Computed properties of Sr3STeSe (P2/m)

Sr3STeSe was built from Ba3SSe2 (P-3m1) by making a 1 + 1 superlattice of Se and Te (11-20) planes ({110} on the underlying cubic axes), then replacing Ba by Sr.

VASP relaxed the cell in r2SCAN, with PBE PAW potentials (S, Se, Sr_sv, Te), a 520 eV cutoff, Gaussian smearing of 0.02 eV. That geometry also served for the hybrid HSE06 (VASP). A copy was also relaxed with PBEsol (GPAW).

Computing times, on virtual CPUs of a shared Intel Xeon server
Method | k-points | One run
r2SCAN (VASP) | 5×3×2 | not given
PBEsol (GPAW) | 5×3×2 | 2.2 min on 2 CPUs
GLLB-SC (GPAW) | 5×3×2 | 2.7 min on 2 CPUs
mTASK (VASP) | 5×3×2 | not given
HSE06 (VASP) | 3×2×1 | not given
DD-r2SCANH (VASP) | 3×2×1 | not given
One run is the wall time to compute the 12-atom cell from scratch, at fixed geometry with those k-points, plus any analysis of its bands, orbitals and charges, which differs between methods. One run of DD-r2SCANH (VASP) leaves out the run for its permittivity.

Spin-orbit coupling is left out of the properties listed below, though the crystal holds Te. The formation energy's elemental references include the S8 molecule.

{"space_group": "P2/m (No. 10)", "abc_angstrom": [7.777, 4.487, 11.023], "angles": [90, 90.01, 90], "sites": [["S", "1c", 0, 0, 0.5], ["S", "1h", 0.5, 0.5, 0.5], ["Te", "2m", 0.3328, 0, 0.1753], ["Se", "2n", 0.1655, 0.5, 0.8273], ["Sr", "1a", 0, 0, 0], ["Sr", "1e", 0.5, 0.5, 0], ["Sr", "2m", 0.3255, 0, 0.6552], ["Sr", "2n", 0.159, 0.5, 0.3495]]}

At 0 K, PBEsol finds no imaginary vibration at the zone centre.

Property | Method and value
Band gap (eV) | r2SCAN gives 2.29, HSE06 gives 2.72, PBEsol gives 1.72
Formation energy (eV/atom) | r2SCAN gives −2.252, PBEsol gives −1.961
Volume per atom (Å³) | r2SCAN gives 32.06, PBEsol gives 30.78
Bulk modulus (GPa) | r2SCAN gives 43, PBEsol gives 44

In r2SCAN the gap is direct in this ordered cell; the valence edge is mainly Te p and Se p; the conduction edge is mainly Sr d. GLLB-SC in the program GPAW disagrees on the band gap, giving 3.84 eV. mTASK in the program VASP disagrees on the band gap, giving 3.74 eV.